Crystal record: As2SiMoO8 (Pm)

This crystal was built from Sb2SiWO8 (Pm; itself made from SbAsO4 by substitution) by replacing Sb by As, then replacing W by Mo.

How was it computed?
Structure relaxed by rev-vdW-DF2 in the program VASP. Also run on that structure: the hybrid HSE06@PBE (GPAW).

Computing times, on virtual CPUs of a shared server
Method | k-points | One run
rev-vdW-DF2 (VASP) | 6×4×5 | not given
MS2 (GPAW) | 6×4×5 | 11 min on 8 CPUs
HSE06@PBE (GPAW) | 3×2×3 | 3.2 min on 4 CPUs
One run is the wall time to compute the 12-atom cell from scratch, at fixed geometry with those k-points, plus any analysis of its bands, orbitals and charges, which differs between methods.

A machine-learned potential finds that this structure, once disturbed, distorts and gains at least 93 meV per atom. The HSE06@PBE k-mesh misses a band edge, which was reached by a step of 0.31 eV along the rev-vdW-DF2 bands.

What does the calculation predict?
Method | Band gap (eV) | Formation energy (eV/atom) | Volume per atom (Å³) | Harmonic-mean electron mass (m_e)
rev-vdW-DF2 | 1.65 | −1.803 | 14.64 | 1.691
HSE06@PBE | 3.15 | n/a | n/a | n/a

In rev-vdW-DF2 the gap is direct; the valence edge is mainly O p; the conduction edge is mainly Mo d.

Where are the atoms?
{"space_group": "Pm (No. 6)", "abc_angstrom": [4.849, 6.782, 5.347], "angles": [90, 92.53, 90], "sites": [["O", "2c", 0.814, 0.3048, 0.2933], ["O", "2c", 0.222, 0.2036, 0.7287], ["O", "1b", 0.8372, 0.5, 0.7941], ["O", "1a", 0.1402, 0, 0.1638], ["O", "1b", 0.3285, 0.5, 0.0507], ["O", "1a", 0.6236, 0, 0.9783], ["Si", "1a", 0.2871, 0, 0.8862], ["As", "1b", 0.2055, 0.5, 0.6945], ["As", "1a", 0.8051, 0, 0.2833], ["Mo", "1b", 0.7007, 0.5, 0.105]]}